Crystal record: Sc5PdGe4 (P4/mmm)

This crystal was modelled from Sc5PdGa4 (P4/mmm) by replacing Ga by Ge.

The geometry is from PBEsol (420 eV cutoff) under symmetry constraints. Values from the hybrid HSE06, the hybrid HSE12+SOC and the machine-learned potential PET-OMat-S follow a separate relaxation.

Computing times, on virtual CPUs of a shared AMD EPYC server
Method | k-points | One run
PBEsol | 10×10×2 | 42 s on 1 CPU
r2SCAN | 10×10×2 | 31 s on 1 CPU
HSE06 | 10×10×2 | 41 s on 6 CPUs
HSE12+SOC | 10×10×2 | 2.4 min on 16 CPUs
PET-OMat-S | n/a | under 1 s on 1 CPU
One run is the wall time to compute the 10-atom cell from scratch, at fixed geometry with those k-points, plus any analysis of its bands, orbitals and charges, which differs between methods.

PBEsol: This metal's shear constants change too much with the k-mesh or smearing to give. HSE06 tends to make a metal's bands too wide and its moments too large, so a GGA is often nearer to measurement. HSE12+SOC tends to make a metal's bands too wide and its moments too large, so a GGA is often nearer to measurement. HSE12 is a refit of the screened hybrid HSE06, with more exact exchange. The density of states is a broadened average over interpolated bands, and can be 20% or more from the value at the Fermi level itself.

The crystal is tetragonal (P4/mmm). Its primitive cell in POSCAR format:
Sc5PdGe4
1.0
3.102 0 0
0 3.102 0
0 0 18.7308
Sc Ge Pd
5 4 1
Direct
0 0 0
0 0 0.2061
0 0 0.7939
0 0 0.4061
0 0 0.5939
0.5 0.5 0.1025
0.5 0.5 0.8975
0.5 0.5 0.307
0.5 0.5 0.693
0.5 0.5 0.5

Property | Method and value
Formation energy (eV/atom) | PBEsol gives −0.735, HSE06 gives −0.713, PET-OMat-S gives −0.674
Volume per atom (Å³) | PBEsol gives 18.02, HSE06 gives 18.65, HSE12+SOC gives 18.61, PET-OMat-S gives 18.88
Bulk modulus (GPa) | PBEsol gives 93, HSE06 gives 90, PET-OMat-S gives 80
Density of states at E_F (states/eV per atom) | PBEsol gives 0.78, HSE06 gives 0.55, HSE12+SOC gives 0.49

It has no band gap in PBEsol, and the states at the Fermi level are mainly Sc d. It has none in HSE06 or HSE12+SOC either.

At 0 K, PBEsol finds no imaginary vibration at the zone centre.